Tetragonal Be2Mg2OTe3 from first principles

Be2Mg2OTe3 was built from Be2Zn2STe3 (P-4m2; itself made from ZnTe by substitution) by replacing Zn by Mg, then replacing S by O.

Method
We optimised the atoms and lattice with plane-wave HSE06 in our DFT code, keeping the symmetry. For comparison we relaxed it with r2SCAN (our DFT code) and the machine-learned potential MACE-MPA-0+D3(BJ).

Computing times, on virtual CPUs of a shared AMD EPYC server
Method | k-points | One run
HSE06 (our DFT code) | 6×6×2 | 68 s on 2 CPUs
r2SCAN (our DFT code) | 6×6×2 | 31 s on 1 CPU
mBJ (VASP) | 6×6×2 | not given
DD-RSH-CAM (VASP) | 4×4×1 | not given
MACE-MPA-0+D3(BJ) | n/a | under 1 s on 1 CPU
One run is the wall time to compute the 8-atom cell from scratch, at fixed geometry with those k-points, plus any analysis of its bands, orbitals and charges, which differs between methods. One run of DD-RSH-CAM (VASP) leaves out the run for its permittivity.

A machine-learned potential finds that this structure, once disturbed, distorts and gains at least 404 meV per atom. Spin-orbit coupling is left out of the properties listed below, though the crystal holds Te.

Properties
Property | Method and value
Band gap (eV) | HSE06 gives 1.84, r2SCAN gives 1.65
Formation energy (eV/atom) | HSE06 gives −0.726, r2SCAN gives −0.755, MACE-MPA-0+D3(BJ) gives −0.638
Volume per atom (Å³) | HSE06 gives 21.98, r2SCAN gives 22.25, MACE-MPA-0+D3(BJ) gives 20.80
Harmonic-mean electron mass (m_e) | r2SCAN gives 0.332

In HSE06 the gap is nearly direct. PBEsol in our DFT code disagrees on the band gap, giving 0.97 eV. Local-orbital LDA in the program GPAW disagrees on the band gap, giving 1.03 eV.

Stability
At 0 K, HSE06 finds it unstable, with imaginary vibration at the zone centre (down to 542i cm⁻¹).

Structure
data_Be2Mg2OTe3
_symmetry_space_group_name_H-M 'P-4m2'
_symmetry_Int_Tables_number 115
_cell_length_a 3.909
_cell_length_b 3.909
_cell_length_c 11.503
_cell_angle_alpha 90
_cell_angle_beta 90
_cell_angle_gamma 90
loop_
_atom_site_label
_atom_site_fract_x
_atom_site_fract_y
_atom_site_fract_z
Be1 0.5 0 0.4551
O1 0.5 0.5 0.5
Mg1 0 0.5 0.1628
Te1 0.5 0.5 0
Te2 0 0 0.3267